La2MnTiO6 (P4/mmm)

This crystal was built from La2NiTiO6 (P4/mmm; itself made from LaFeO3 by substitution) by replacing Ni by Mn.

Structure relaxed by PBEsol in the program VASP. Relaxed separately: the machine-learned potential CHGNet 0.3.0.

Computing times, on virtual CPUs of a shared server
Method | k-points | One run
PBEsol (VASP) | 8×8×4 | 2.7 min on 6 CPUs
CHGNet 0.3.0 | n/a | under 1 s on 1 CPU
One run is the wall time to compute the 10-atom cell from scratch, at fixed geometry with those k-points, plus any analysis of its bands, orbitals and charges, which differs between methods.

A machine-learned potential finds that this structure, once disturbed, distorts and gains at least 119 meV per atom. In a related crystal, the spin moment per atom still moved on a denser k-mesh. PBEsol often misses the gap of magnetic compounds like this one. The formation energy's elemental references include antiferromagnetic fcc Mn. The density of states is a broadened average over interpolated bands, and can be 20% or more from the value at the Fermi level itself. The spins were started parallel, and another order may lie lower.

The crystal is tetragonal (P4/mmm). Its primitive cell in fractional coordinates:
a, b, c = 3.893, 3.893, 7.639 Å; α, β, γ = 90°, 90°, 90°
O 0.5 0 0
O 0 0.5 0
O 0.5 0.5 0.7478
O 0.5 0 0.5
O 0 0.5 0.5
O 0.5 0.5 0.2522
Ti 0.5 0.5 0
Mn 0.5 0.5 0.5
La 0 0 0.7377
La 0 0 0.2623

At 0 K, CHGNet 0.3.0 finds it unstable, with imaginary vibration at the zone centre (down to 164i cm⁻¹).

Method | Formation energy (eV/atom) | Spin moment per atom (μB) | Volume per atom (Å³) | Density of states at E_F (states/eV per atom)
PBEsol | −3.031 | 0.27 | 11.58 | 0.31
CHGNet 0.3.0 | n/a | n/a | 12.59 | n/a

It has no band gap in PBEsol, and the states at the Fermi level are mainly Mn d and Ti d.